Relaxed structures: Nb2RuCo3

In Nb2RuCo3, every Ru atom was replaced by Ni, Rh, Ag or Pt. Each began in the structure of Nb2RuCo3, and the atoms and the lattice relaxed within its symmetry.

Nb2RuCo3 (R-3m), unstable to distortion according to a learned potential, relaxed in r2SCAN (VASP):
{"group": "R-3m", "cell": {"a": 4.768, "c": 12.034}, "sites": [["Co", "9d", 0, 0.5, 0.5], ["Nb", "6c", 0, 0, 0.3782], ["Ru", "3a", 0, 0, 0]]}

Nb2NiCo3 (R-3m), relaxed in PBEsol (VASP):
{"group": "R-3m", "cell": {"a": 4.722, "c": 11.428}, "sites": [["Co", "9d", 0, 0.5, 0.5], ["Nb", "6c", 0, 0, 0.3745], ["Ni", "3a", 0, 0, 0]]}

Nb2RhCo3 (R-3m), unstable to distortion according to a learned potential, relaxed in PBEsol (VASP):
{"group": "R-3m", "cell": {"a": 4.729, "c": 12.037}, "sites": [["Co", "9d", 0, 0.5, 0.5], ["Nb", "6c", 0, 0, 0.3801], ["Rh", "3a", 0, 0, 0]]}

Nb2AgCo3 (R-3m), unstable to distortion according to a learned potential, relaxed in r2SCAN (VASP):
{"group": "R-3m", "cell": {"a": 4.855, "c": 12.036}, "sites": [["Ag", "3a", 0, 0, 0], ["Co", "9d", 0, 0.5, 0.5], ["Nb", "6c", 0, 0, 0.3785]]}

Nb2AgCo3 (R-3m), unstable to distortion according to a learned potential, relaxed in PBEsol (VASP):
{"group": "R-3m", "cell": {"a": 4.823, "c": 11.964}, "sites": [["Ag", "3a", 0, 0, 0], ["Co", "9d", 0, 0.5, 0.5], ["Nb", "6c", 0, 0, 0.3788]]}

Nb2PtCo3 (R-3m), unstable to distortion according to a learned potential, relaxed in PBEsol (VASP):
{"group": "R-3m", "cell": {"a": 4.751, "c": 12.167}, "sites": [["Co", "9d", 0, 0.5, 0.5], ["Nb", "6c", 0, 0, 0.3819], ["Pt", "3a", 0, 0, 0]]}
